Relaxed structures: NaSmSe2

In NaSmSe2, every Na atom was replaced by Li or Ag. Each began in the structure of NaSmSe2, and the atoms and the lattice relaxed within its symmetry.

NaSmSe2 (R-3m), spin-polarized, relaxed in PBEsol (VASP):
{"group": "R-3m", "cell": {"a": 4.207, "c": 20.4}, "sites": [["Na", "3a", 0, 0, 0], ["Se", "6c", 0, 0, 0.2442], ["Sm", "3b", 0, 0, 0.5]]}

NaSmSe2 (R-3m), spin-polarized, relaxed in r2SCAN (VASP):
{"group": "R-3m", "cell": {"a": 4.268, "c": 20.463}, "sites": [["Na", "3a", 0, 0, 0], ["Se", "6c", 0, 0, 0.2448], ["Sm", "3b", 0, 0, 0.5]]}

LiSmSe2 (R-3m), spin-polarized, relaxed in r2SCAN (VASP):
{"group": "R-3m", "cell": {"a": 4.196, "c": 19.144}, "sites": [["Li", "3a", 0, 0, 0], ["Se", "6c", 0, 0, 0.2521], ["Sm", "3b", 0, 0, 0.5]]}

AgSmSe2 (R-3m), spin-polarized, unstable to distortion according to a learned potential, relaxed in r2SCAN (VASP):
{"group": "R-3m", "cell": {"a": 4.296, "c": 18.597}, "sites": [["Ag", "3a", 0, 0, 0], ["Se", "6c", 0, 0, 0.2519], ["Sm", "3b", 0, 0, 0.5]]}

AgSmSe2 (R-3m), held on the lattice of NaSmSe2, spin-polarized, relaxed in PBEsol (VASP):
{"group": "R-3m", "cell": {"a": 4.207, "c": 20.403}, "sites": [["Ag", "3a", 0, 0, 0], ["Se", "6c", 0, 0, 0.251], ["Sm", "3b", 0, 0, 0.5]]}

AgSmSe2 (R-3m), held on the lattice of NaSmSe2, spin-polarized, relaxed in r2SCAN (VASP):
{"group": "R-3m", "cell": {"a": 4.273, "c": 20.421}, "sites": [["Ag", "3a", 0, 0, 0], ["Se", "6c", 0, 0, 0.2498], ["Sm", "3b", 0, 0, 0.5]]}
